Crystal record: HfSi3N4 (P4/mmm)

This crystal was modelled from HfTi3N4 (P4/mmm; itself made from TiN by substitution) by replacing Ti by Si.

Structure relaxed by PBEsol in the program GPAW. Relaxed separately: the machine-learned potential SevenNet-l3i5.

Computing times, on virtual CPUs of a shared server
Method | k-points | One run
PBEsol (GPAW) | 13×13×5 | 2.3 min on 8 CPUs
rSCAN (VASP) | 13×13×5 | not given
SevenNet-l3i5 | n/a | under 1 s on 1 CPU
One run is the wall time to compute the 8-atom cell from scratch, at fixed geometry with those k-points, plus any analysis of its bands, orbitals and charges, which differs between methods.

An atom moved by 1.0 Å as the cell relaxed, so its bonds may not be those that it was built with. The cell's proportions changed by 38% as it relaxed. A machine-learned potential finds that this structure, once disturbed, distorts and gains at least 466 meV per atom. The density of states is a broadened average over interpolated bands, and can be 20% or more from the value at the Fermi level itself.

data_HfSi3N4
_symmetry_space_group_name_H-M 'P4/mmm'
_symmetry_Int_Tables_number 123
_cell_length_a 2.911
_cell_length_b 2.911
_cell_length_c 11.297
_cell_angle_alpha 90
_cell_angle_beta 90
_cell_angle_gamma 90
loop_
_atom_site_label
_atom_site_fract_x
_atom_site_fract_y
_atom_site_fract_z
N1 0 0 0
N2 0.5 0.5 0.3427
N3 0 0 0.5
Si1 0 0 0.3017
Si2 0.5 0.5 0.5
Hf1 0.5 0.5 0

At 0 K, SevenNet-l3i5 finds it unstable, with imaginary vibration at the zone centre (down to 429i cm⁻¹).

Property | PBEsol | SevenNet-l3i5
Formation energy (eV/atom) | −0.230 | −0.249
Volume per atom (Å³) | 11.97 | 10.99
Density of states at E_F (states/eV per atom) | 0.36 | n/a

It has no band gap in PBEsol. In Quantum ESPRESSO, PBEsol gives a formation energy of −0.293 eV/atom.